Computed properties of CrTe2I (C2/m)

The starting structure is a calculated one from the Open Quantum Materials Database.

r2SCAN+D3(BJ): meta-GGA DFT (our DFT code), gave the structure
HSE06+D3(BJ): hybrid DFT (our DFT code), at the r2SCAN+D3(BJ) geometry
rVV10: plane-wave DFT (our DFT code), relaxed for itself
MACE-MPA-0+D3(BJ): machine-learned potential, relaxed for itself

Computing times, on virtual CPUs of a shared Intel Xeon server
Method | k-points | One run
r2SCAN+D3(BJ) (our DFT code) | 7×7×3 | 4.8 min on 4 CPUs
r2SCAN+D3(BJ) (VASP) | 7×7×3 | not given
rVV10 (our DFT code) | 7×7×3 | 2.4 min on 2 CPUs
r2SCAN+rVV10 (VASP) | 7×7×3 | not given
HISS (our DFT code) | 4×4×2 | 5.1 min on 2 CPUs
HSE06+D3(BJ) (our DFT code) | 4×4×2 | 5.2 min on 2 CPUs
MACE-MPA-0+D3(BJ) | n/a | under 1 s on 1 CPU
PBEsol+DMFT (w2dynamics) | 10×10×4 | not given
One run is the wall time to compute the 8-atom cell from scratch, at fixed geometry with those k-points, plus any analysis of its bands, orbitals and charges, which differs between methods. Semilocal runs correct the energies, forces and stresses of HISS (our DFT code) and HSE06+D3(BJ) (our DFT code) for a coarse k-mesh, and a single run's time leaves them out. DMFT's k-points and times are for primitive cells, which can have fewer atoms, and one run covers its bands and all the iterations of its loop.

Spin-orbit coupling is left out of the properties listed below, though the crystal holds I and Te. The formation energy's elemental references include the I2 molecule. The HSE06+D3(BJ) k-mesh is coarse, which can put its gap about 0.05 eV off. Bulk CrTe2I was computed with parallel spins. At its relaxed geometry under rVV10, the lower of two antiparallel starts ends within 15 meV per magnetic atom, so the true order is left open.

The crystal is monoclinic, C2/m (No. 12), with a = 13.597 Å, b = 3.948 Å, c = 9.476 Å, β = 101.2°. Its sites are Cr 4i (0.1942, 0, 0.329); Te 4i (0.1695, 0, 0.604), 4i (0.1838, 0, 0.033); I 4i (0.5483, 0, 0.242). Cr has 2 I at 2.81 and 4 Te at 2.69 to 2.78 Å.

At 0 K, rVV10 finds no imaginary vibration at the zone centre.

Property | r2SCAN+D3(BJ) | HSE06+D3(BJ) | rVV10 | MACE-MPA-0+D3(BJ)
Band gap (eV) | 0.34 | 0.56 | 0.15 | n/a
Formation energy (eV/atom) | −0.495 | n/a | −0.292 | −0.365
Spin moment per atom (μB) | 0.75 | 0.75 | 0.75 | n/a
Volume per atom (Å³) | 31.18 | n/a | 31.68 | 29.72
Bulk modulus (GPa) | n/a | n/a | 25 | 24
Harmonic-mean electron mass (m_e) | 0.468 | 0.411 | n/a | n/a

In r2SCAN+D3(BJ) the valence edge is mainly Te p and I p; the conduction edge is mainly Te p and Cr d. Dynamical mean-field theory (PBEsol+DMFT in w2dynamics; U = 5.7 eV and J = 0.7 eV on Cr d; a static U of 3 eV on I p and 2 eV on Te p) describes the paramagnet at 600 K. Such results depend on U and J, and a gap is typically 0.6 eV off. The paramagnet is an insulator, whose states are 29% Cr d just below the gap and 38% just above. It has a gap of about 0.5 eV and unscreened d moments of up to 3.5 μB.